Computed properties of Sn3Ta3C4Ge2 (P3m1)

Sn3Ta3C4Ge2 was derived from Sn3Si3C4Ge2 (P3m1; itself made from SiC by substitution) by replacing Si by Ta.

Structure relaxed by rev-vdW-DF2 in the program VASP.

Computing times, on virtual CPUs of a shared server
Method | k-points | One run
rev-vdW-DF2 (VASP) | 9×9×1 | 2.7 min on 6 CPUs
r2SCAN (VASP) | 9×9×1 | 23 min on 2 CPUs
One run is the wall time to compute the 12-atom cell from scratch, at fixed geometry with those k-points, plus any analysis of its bands, orbitals and charges, which differs between methods.

A machine-learned potential finds that this structure, once disturbed, distorts and gains at least 85 meV per atom. The formation energy's elemental references include diamond-cubic C.

Property | rev-vdW-DF2
Formation energy (eV/atom) | 0.493
Volume per atom (Å³) | 18.19

It has no band gap in rev-vdW-DF2.

In rev-vdW-DF2 it is unstable against its elements.

The crystal is trigonal (P3m1). Its primitive cell in POSCAR format:
Sn3Ta3C4Ge2
1.0
2.9373 1.6958 0
-2.9373 1.6958 0
0 0 21.9078
C Ta Ge Sn
4 3 2 3
Direct
0 0 0.9969
0.3333 0.6667 0.1203
0 0 0.5228
0.6667 0.3333 0.8543
0 0 0.0923
0 0 0.6144
0.3333 0.6667 0.8206
0.6667 0.3333 0.3529
0.3333 0.6667 0.7035
0.3333 0.6667 0.2335
0.6667 0.3333 0.4805
0.6667 0.3333 0.9581